Relaxed structures: LuScO3

A uniaxial stress strained LuScO3 along [0001]. Positive strain is tensile. Indices refer to the conventional cell of the ordered crystal (R3m). The atoms and the rest of the lattice relaxed, so that the only stress is the imposed one.

LuScO3 (R3m), -1.5% uniaxial strain along [0001], relaxed in PBEsol (VASP):
{"group": "R3m", "cell": {"a": 3.49, "c": 18.068}, "sites": [["Lu", "3a", 0, 0, 0.1854], ["O", "3a", 0, 0, 0.0374], ["O", "3a", 0, 0, 0.5805], ["O", "3a", 0, 0, 0.8073], ["Sc", "3a", 0, 0, 0.6924]]}

LuScO3 (R3m), +1.5% uniaxial strain along [0001], relaxed in PBEsol (VASP):
{"group": "R3m", "cell": {"a": 3.461, "c": 18.618}, "sites": [["Lu", "3a", 0, 0, 0.1877], ["O", "3a", 0, 0, 0.0348], ["O", "3a", 0, 0, 0.5817], ["O", "3a", 0, 0, 0.8064], ["Sc", "3a", 0, 0, 0.6924]]}

LuScO3 (R3m), +3% uniaxial strain along [0001], relaxed in PBEsol (VASP):
{"group": "R3m", "cell": {"a": 3.449, "c": 18.893}, "sites": [["Lu", "3a", 0, 0, 0.8113], ["O", "3a", 0, 0, 0.1939], ["O", "3a", 0, 0, 0.4179], ["O", "3a", 0, 0, 0.9664], ["Sc", "3a", 0, 0, 0.3076]]}

LuScO3 (R3m), +3% uniaxial strain along [0001], other dimensions held, relaxed in PBEsol (VASP):
{"group": "R3m", "cell": {"a": 3.475, "c": 18.893}, "sites": [["Lu", "3a", 0, 0, 0.1884], ["O", "3a", 0, 0, 0.0338], ["O", "3a", 0, 0, 0.582], ["O", "3a", 0, 0, 0.8064], ["Sc", "3a", 0, 0, 0.6925]]}
